Relaxed structures: MgPt2Ni

Films of MgPt2Ni with (100) faces were cut to different thicknesses. Each has the bulk's composition, and bare surfaces. Indices refer to the conventional cell of the ordered crystal (I4/mmm). On the tetragonal axes of the simpler crystal in which Mg and Ni aren't told apart, (100) is of the type {110}. The in-plane lattice was held at the bulk's, and all atoms relaxed.

MgPt2Ni (I4/mmm), spin-polarized, relaxed in PBEsol:
{"group": "I4/mmm", "cell": {"a": 3.905, "c": 7.349}, "sites": [["Mg", "2a", 0, 0, 0], ["Ni", "2b", 0, 0, 0.5], ["Pt", "4d", 0, 0.5, 0.25]]}

The (100) surface of MgPt2Ni (I4/mmm), 3.9 Å film, spin-polarized, relaxed in r2SCAN:
8
Lattice="3.9508 0 0 0 7.2991 0 0 0 14.9521" pbc="T T F"
Mg 1.975 3.65 6.1
Pt 0 1.472 6.652
Pt 0 5.827 6.652
Ni 1.975 0 6.893
Ni 0 3.65 8.059
Pt 1.975 2.178 8.3
Pt 1.975 5.121 8.3
Mg 0 0 8.852

The (100) surface of MgPt2Ni (I4/mmm), 3.9 Å film, spin-polarized, relaxed in PBEsol:
8
Lattice="3.9048 0 0 0 7.3489 0 0 0 14.9521" pbc="T T F"
Mg 1.952 3.674 6.061
Pt 0 1.436 6.681
Pt 0 5.913 6.681
Ni 1.952 0 6.98
Ni 0 3.674 7.973
Pt 1.952 2.238 8.271
Pt 1.952 5.111 8.271
Mg 0 0 8.891

The (100) surface of MgPt2Ni (I4/mmm), 5.9 Å film, spin-polarized, relaxed in r2SCAN:
12
Lattice="3.9508 0 0 0 7.2991 0 0 0 16.9041" pbc="T T F"
Mg 1.975 3.65 6.293
Ni 1.975 0 6.552
Pt 0 1.714 6.577
Pt 0 5.585 6.577
Mg 0 0 8.452
Pt 1.975 1.922 8.452
Ni 0 3.65 8.452
Pt 1.975 5.377 8.452
Pt 0 1.714 10.327
Pt 0 5.585 10.327
Ni 1.975 0 10.352
Mg 1.975 3.65 10.612

The (100) surface of MgPt2Ni (I4/mmm), 5.9 Å film, spin-polarized, relaxed in PBEsol:
12
Lattice="3.9048 0 0 0 7.3489 0 0 0 16.9041" pbc="T T F"
Mg 1.952 3.674 6.307
Ni 1.952 0 6.616
Pt 0 1.71 6.596
Pt 0 5.639 6.596
Mg 0 0 8.452
Pt 1.952 1.956 8.452
Ni 0 3.674 8.452
Pt 1.952 5.393 8.452
Ni 1.952 0 10.288
Pt 0 1.71 10.308
Pt 0 5.639 10.308
Mg 1.952 3.674 10.597

The (100) surface of MgPt2Ni (I4/mmm), 7.8 Å film, spin-polarized, relaxed in r2SCAN:
16
Lattice="3.9508 0 0 0 7.2991 0 0 0 18.8562" pbc="T T F"
Mg 1.975 3.65 6.322
Ni 1.975 0 6.511
Pt 0 1.64 6.568
Pt 0 5.659 6.568
Ni 0 3.65 8.298
Pt 1.975 1.837 8.424
Pt 1.975 5.462 8.424
Mg 0 0 8.573
Mg 1.975 3.65 10.284
Pt 0 1.813 10.432
Pt 0 5.486 10.432
Ni 1.975 0 10.558
Pt 1.975 2.009 12.288
Ni 0 3.65 12.345
Pt 1.975 5.29 12.288
Mg 0 0 12.534

The (100) surface of MgPt2Ni (I4/mmm), 7.8 Å film, spin-polarized, relaxed in PBEsol:
16
Lattice="3.9048 0 0 0 7.3489 0 0 0 18.8562" pbc="T T F"
Mg 1.952 3.674 6.336
Ni 1.952 0 6.585
Pt 0 1.636 6.593
Pt 0 5.713 6.593
Ni 0 3.674 8.287
Pt 1.952 1.859 8.437
Pt 1.952 5.49 8.437
Mg 0 0 8.589
Mg 1.952 3.674 10.267
Pt 0 1.815 10.419
Pt 0 5.534 10.419
Ni 1.952 0 10.569
Pt 1.952 2.038 12.263
Ni 0 3.674 12.271
Pt 1.952 5.311 12.263
Mg 0 0 12.521
